Relaxed structures: K2GeSe3

In K2GeSe3, one Se atom in 18 (site 1 of 3) was replaced by P or Cl. All runs used one cell of 36 atoms, in which the atoms and the lattice relaxed.

K2GeSe3 (P-1), relaxed in HSE06:
{"group": "P-1", "cell": {"a": 6.913, "b": 7.543, "c": 8.728, "alpha": 76.13, "beta": 73.27, "gamma": 66.8}, "sites": [["Ge", "2i", 0.361, 0.058, 0.6808], ["K", "2i", 0.1139, 0.2028, 0.1065], ["K", "2i", 0.3446, 0.5383, 0.3209], ["Se", "2i", 0.1679, 0.3796, 0.7156], ["Se", "2i", 0.2768, 0.9677, 0.4635], ["Se", "2i", 0.3642, 0.8207, 0.9039]]}

P substituting for Se (site 1 of 3) in K2GeSe3 (P-1), 1 in 18, spin-polarized, relaxed in HSE06:
36
Lattice="0.4201 5.6515 -8.3002 1.4171 -8.2057 -8.2081 -9.8635 -6.9568 0.011" pbc="T T T"
K -6.379 -7.981 -15.61
Se 0.299 -4.843 -14.166
K -3.183 -5.381 -13.968
Ge -0.008 -2.579 -13.855
Se -5.046 -9.19 -12.676
Se -2.068 -2.289 -12.629
Se -8.474 -8.625 -12.064
Ge -3.689 -8.185 -10.863
K -7.372 -5.438 -10.919
K -0.418 -5.392 -10.855
Ge -0.671 -1.304 -10.877
Se -0.996 0.969 -10.648
P -4.054 -6.009 -10.478
K -4.185 -2.855 -9.163
K -7.116 -9.766 -9.109
Se -7.725 -2.668 -9.078
Se -3.736 -9.583 -9.017
Se -0.77 -2.638 -9
Se -7.188 -6.858 -7.466
Se -4.303 0.054 -7.543
Se -0.344 -6.842 -7.394
K -0.886 0.274 -7.395
K -3.785 -6.702 -7.227
Se -6.997 -10.486 -5.859
Se -4.033 -3.545 -5.905
Ge -4.401 -1.277 -5.657
Ge -7.321 -8.213 -5.602
K -7.592 -4.095 -5.621
K -0.669 -4.034 -5.606
Se 0.465 -0.9 -4.439
Se -3.047 -0.247 -3.906
Se -5.943 -7.29 -3.812
K -4.812 -4.142 -2.653
Ge -8.016 -6.95 -2.626
Se -8.327 -4.681 -2.35
K -1.679 -1.506 -0.917

P substituting for Se (site 1 of 3) in K2GeSe3 (P-1), 1 in 18, spin-polarized, relaxed in PBEsol:
36
Lattice="0.3484 5.4396 -8.0495 1.3609 -8.1444 -8.1201 -9.6319 -6.7927 -0.1308" pbc="T T T"
K -6.308 -7.992 -15.386
Se 0.254 -4.975 -13.895
K -3.168 -5.476 -13.714
Ge -0.069 -2.709 -13.607
Se -5.039 -9.206 -12.508
Se -2.131 -2.442 -12.353
Se -8.284 -8.526 -11.985
K -7.29 -5.41 -10.769
Ge -3.663 -8.131 -10.706
K -0.494 -5.39 -10.648
Ge -0.713 -1.393 -10.631
Se -1.066 0.88 -10.421
P -4.024 -5.961 -10.346
K -6.992 -9.666 -9.092
K -4.138 -2.894 -9.044
Se -3.68 -9.546 -8.864
Se -7.598 -2.741 -8.876
Se -0.79 -2.723 -8.744
Se -7.052 -6.749 -7.542
Se -4.267 0.019 -7.497
Se -0.363 -6.762 -7.405
K -3.714 -6.655 -7.161
K -0.92 0.187 -7.226
Se -6.838 -10.376 -5.893
Se -3.939 -3.581 -5.841
Ge -7.171 -8.1 -5.662
K -7.405 -4.091 -5.626
K -0.631 -4.049 -5.557
Ge -4.341 -1.315 -5.605
Se 0.38 -0.952 -4.337
Se -5.77 -7.13 -3.894
Se -2.969 -0.223 -3.874
Ge -7.842 -6.806 -2.68
K -4.753 -4.05 -2.659
Se -8.168 -4.537 -2.415
K -1.648 -1.483 -0.943

P substituting for Se (site 1 of 3) in K2GeSe3 (P-1), 1 in 18, spin-polarized, relaxed in r2SCAN:
36
Lattice="0.3693 5.5255 -8.0767 1.375 -8.1921 -8.0959 -9.8312 -6.8789 -0.1006" pbc="T T T"
K -6.482 -8.017 -15.311
Se 0.258 -4.938 -13.908
K -3.233 -5.452 -13.727
Ge -0.086 -2.68 -13.621
Se -5.102 -9.258 -12.465
Se -2.133 -2.412 -12.349
Se -8.501 -8.58 -11.974
Ge -3.724 -8.179 -10.675
K -7.444 -5.46 -10.736
K -0.495 -5.43 -10.626
Ge -0.716 -1.365 -10.63
Se -1.085 0.899 -10.415
P -4.111 -6.01 -10.328
K -7.096 -9.748 -9.113
K -4.176 -2.891 -9.085
Se -7.712 -2.724 -8.868
Se -3.732 -9.577 -8.832
Se -0.771 -2.694 -8.751
Se -7.238 -6.832 -7.507
Se -4.379 0.015 -7.488
Se -0.415 -6.825 -7.388
K -0.977 0.218 -7.177
K -3.847 -6.682 -7.093
Se -6.986 -10.448 -5.872
Se -4.016 -3.578 -5.844
Ge -7.337 -8.181 -5.636
K -7.561 -4.102 -5.626
K -0.657 -4.051 -5.563
Ge -4.432 -1.321 -5.604
Se 0.429 -0.959 -4.317
Se -5.935 -7.202 -3.877
Se -3.058 -0.23 -3.881
Ge -7.994 -6.883 -2.642
K -4.848 -4.111 -2.622
Se -8.336 -4.621 -2.378
K -1.64 -1.511 -0.99

Cl substituting for Se (site 1 of 3) in K2GeSe3 (P-1), 1 in 18, spin-polarized, relaxed in HSE06:
36
Lattice="0.4707 5.6767 -8.2358 1.3932 -8.3013 -8.1911 -9.869 -7.0716 0.0164" pbc="T T T"
K -6.359 -8.174 -15.525
Se 0.26 -4.891 -14.044
Ge 0.009 -2.608 -13.803
K -3.211 -5.473 -13.626
Se -5.123 -9.634 -12.696
Se -2.039 -2.191 -12.609
Se -8.433 -8.736 -12.038
Ge -3.854 -8.61 -10.823
K -0.484 -5.463 -10.754
Ge -0.611 -1.29 -10.839
K -7.128 -5.561 -10.741
Se -0.89 0.984 -10.556
Cl -3.802 -5.625 -10.388
K -4.115 -2.808 -9.145
K -7.171 -10.017 -9.047
Se -7.658 -2.764 -9.019
Se -0.733 -2.648 -8.978
Se -3.762 -9.879 -8.877
Se -7.215 -7.061 -7.493
Se -0.342 -6.95 -7.45
K -3.8 -6.74 -7.44
Se -4.322 0.083 -7.42
K -0.918 0.247 -7.345
Se -3.909 -3.608 -5.922
Se -7.032 -10.644 -5.774
Ge -7.349 -8.361 -5.587
K -7.627 -4.334 -5.62
K -0.605 -4.154 -5.561
Ge -4.387 -1.37 -5.63
Se 0.44 -0.889 -4.444
Se -5.98 -7.357 -3.843
Se -3.119 -0.343 -3.804
K -4.77 -4.242 -2.692
Ge -8.043 -7.059 -2.626
Se -8.354 -4.793 -2.334
K -1.657 -1.57 -0.894

Cl substituting for Se (site 1 of 3) in K2GeSe3 (P-1), 1 in 18, spin-polarized, relaxed in PBEsol:
36
Lattice="0.4296 5.4559 -8.0278 1.3678 -8.1886 -8.1252 -9.6407 -6.8768 -0.077" pbc="T T T"
K -6.234 -8.099 -15.349
Se 0.281 -4.983 -13.84
Ge 0 -2.703 -13.6
K -3.127 -5.5 -13.478
Se -5.073 -9.491 -12.55
Se -2.058 -2.327 -12.387
Se -8.207 -8.603 -11.928
Ge -3.735 -8.428 -10.692
K -7.063 -5.505 -10.623
K -0.483 -5.43 -10.623
Ge -0.623 -1.374 -10.625
Se -0.918 0.903 -10.368
Cl -3.759 -5.639 -10.274
K -6.992 -9.849 -9.013
K -4.056 -2.824 -9.018
Se -7.49 -2.802 -8.819
Se -0.74 -2.732 -8.757
Se -3.649 -9.71 -8.731
Se -7.086 -6.918 -7.523
Se -0.336 -6.81 -7.452
Se -4.245 0.07 -7.384
K -3.734 -6.653 -7.322
K -0.91 0.169 -7.196
Se -6.853 -10.504 -5.796
Se -3.873 -3.62 -5.846
Ge -7.185 -8.222 -5.612
K -7.395 -4.266 -5.618
Ge -4.319 -1.366 -5.57
K -0.596 -4.124 -5.529
Se 0.377 -0.969 -4.344
Se -5.787 -7.184 -3.89
Se -2.971 -0.334 -3.783
Ge -7.85 -6.89 -2.651
K -4.702 -4.108 -2.654
Se -8.167 -4.619 -2.392
K -1.623 -1.528 -0.903

Cl substituting for Se (site 1 of 3) in K2GeSe3 (P-1), 1 in 18, spin-polarized, relaxed in r2SCAN:
36
Lattice="0.4423 5.5558 -8.0428 1.3698 -8.27 -8.0959 -9.824 -6.9882 -0.0618" pbc="T T T"
K -6.409 -8.171 -15.256
Se 0.258 -4.967 -13.83
Ge -0.029 -2.691 -13.597
K -3.209 -5.509 -13.435
Se -5.139 -9.651 -12.508
Se -2.071 -2.298 -12.371
Se -8.416 -8.687 -11.925
Ge -3.854 -8.572 -10.658
K -7.142 -5.578 -10.579
K -0.54 -5.478 -10.571
Ge -0.633 -1.343 -10.617
Se -0.943 0.926 -10.356
Cl -3.818 -5.618 -10.247
K -4.093 -2.814 -9.058
K -7.123 -9.983 -9.036
Se -7.608 -2.802 -8.811
Se -0.73 -2.694 -8.753
Se -3.724 -9.832 -8.71
Se -7.241 -7.035 -7.506
Se -0.385 -6.915 -7.438
Se -4.363 0.06 -7.367
K -3.835 -6.707 -7.302
K -0.973 0.212 -7.15
Se -3.902 -3.63 -5.861
Se -6.991 -10.604 -5.778
Ge -7.34 -8.329 -5.596
K -7.566 -4.326 -5.622
Ge -4.397 -1.396 -5.578
K -0.594 -4.149 -5.534
Se 0.414 -0.963 -4.332
Se -5.955 -7.277 -3.879
Se -3.107 -0.326 -3.773
Ge -8.004 -6.991 -2.62
K -4.792 -4.211 -2.644
Se -8.343 -4.731 -2.353
K -1.615 -1.563 -0.956
